Computed properties of GaB3SbN3 (R3m)

GaB3SbN3 was derived from GaP (F-43m) by replacing 75% of the Ga by B in an ordered pattern, then rearranging the B and Ga atoms into a pattern of space group P-42m, then replacing 25% of the P by Sb in an ordered pattern, then replacing P by N.

How was it computed?
PBEsol: plane-wave DFT (VASP), gave the structure
HSE03: hybrid DFT (VASP), at the PBEsol geometry
PET-OMat-S: machine-learned potential, relaxed for itself

Computing times, on virtual CPUs of a shared server
Method | k-points | One run
PBEsol (VASP) | 5×5×5 | 41 s on 1 CPU
HSE03 (VASP) | 3×3×3 | 3.5 min on 1 CPU
PET-OMat-S | n/a | under 1 s on 1 CPU
One run is the wall time to compute the 8-atom cell from scratch, at fixed geometry with those k-points, plus any analysis of its bands, orbitals and charges, which differs between methods.

The cell's proportions changed by 61% as it relaxed. The HSE03 k-mesh misses a band edge, which was reached by a step of 0.60 eV along the PBEsol bands. In PBEsol, the conduction edge lies off the points of symmetry and was only roughly located, which at times puts the electron mass 10% or more off.

Where are the atoms?
The crystal is trigonal (R3m). Its primitive cell in extended XYZ format, in Å:
8
Lattice="5.0327 -0.8358 -0.8358 -0.8358 5.0327 0.8358 -0.8358 0.8358 5.0327" pbc="T T T"
Sb 2.682 3.614 3.614
N 0.184 4.302 1.914
N 2.829 1.079 1.079
N 0.184 1.914 4.302
B -1.136 5.731 5.731
B 1.401 4.895 2.399
B 1.401 2.399 4.895
Ga -0.804 2.902 2.902

What does the calculation predict?
Property | Method and value
Band gap (eV) | PBEsol gives 2.85, HSE03 gives 3.76
Formation energy (eV/atom) | PBEsol gives −0.423, PET-OMat-S gives −0.427
Volume per atom (Å³) | PBEsol gives 14.76, PET-OMat-S gives 15.45
Bulk modulus (GPa) | PET-OMat-S gives 75
Harmonic-mean electron mass (m_e) | PBEsol gives 0.983

In PBEsol the gap is indirect; the valence edge is mainly N p, Sb p and B p.

What is known of its stability?
At 0 K, PET-OMat-S finds no imaginary vibration in a supercell of 64 atoms.